Relaxed structures: MgSnGe2O4

In MgSnGe2O4, every Mg atom was replaced by Zn or Cd. Each began in the structure of MgSnGe2O4, and the atoms and the lattice relaxed within its symmetry.

MgSnGe2O4 (I4mm), unstable to distortion according to a learned potential, relaxed in LDA (CP2K):
{"group": "I4mm", "cell": {"a": 3.656, "c": 17.463}, "sites": [["Ge", "2a", 0, 0, 0.572], ["Ge", "2a", 0, 0, 0.8241], ["Mg", "2a", 0, 0, 0.4145], ["O", "4b", 0, 0.5, 0.122], ["O", "4b", 0, 0.5, 0.3741], ["Sn", "2a", 0, 0, 0.1971]]}

ZnSnGe2O4 (I4mm), unstable to distortion according to a learned potential, relaxed in LDA (CP2K):
{"group": "I4mm", "cell": {"a": 3.627, "c": 17.019}, "sites": [["Ge", "2a", 0, 0, 0.5672], ["Ge", "2a", 0, 0, 0.8248], ["O", "4b", 0, 0.5, 0.1169], ["O", "4b", 0, 0.5, 0.376], ["Sn", "2a", 0, 0, 0.1958], ["Zn", "2a", 0, 0, 0.4264]]}

CdSnGe2O4 (I4mm), unstable to distortion according to a learned potential, relaxed in LDA (CP2K):
{"group": "I4mm", "cell": {"a": 3.637, "c": 17.914}, "sites": [["Cd", "2a", 0, 0, 0.4349], ["Ge", "2a", 0, 0, 0.5767], ["Ge", "2a", 0, 0, 0.8186], ["O", "4b", 0, 0.5, 0.1214], ["O", "4b", 0, 0.5, 0.3641], ["Sn", "2a", 0, 0, 0.1989]]}

CdSnGe2O4 (I4mm), held on the lattice of MgSnGe2O4, relaxed in rev-vdW-DF2 (VASP):
{"group": "I4mm", "cell": {"a": 3.731, "c": 17.81}, "sites": [["Cd", "2a", 0, 0, 0.4332], ["Ge", "2a", 0, 0, 0.5774], ["Ge", "2a", 0, 0, 0.8176], ["O", "4b", 0, 0.5, 0.1223], ["O", "4b", 0, 0.5, 0.3639], ["Sn", "2a", 0, 0, 0.1995]]}

CdSnGe2O4 (I4mm), held on the lattice of MgSnGe2O4, relaxed in LDA (CP2K):
{"group": "I4mm", "cell": {"a": 3.657, "c": 17.461}, "sites": [["Cd", "2a", 0, 0, 0.4343], ["Ge", "2a", 0, 0, 0.5777], ["Ge", "2a", 0, 0, 0.8169], ["O", "4b", 0, 0.5, 0.1221], ["O", "4b", 0, 0.5, 0.3631], ["Sn", "2a", 0, 0, 0.2006]]}
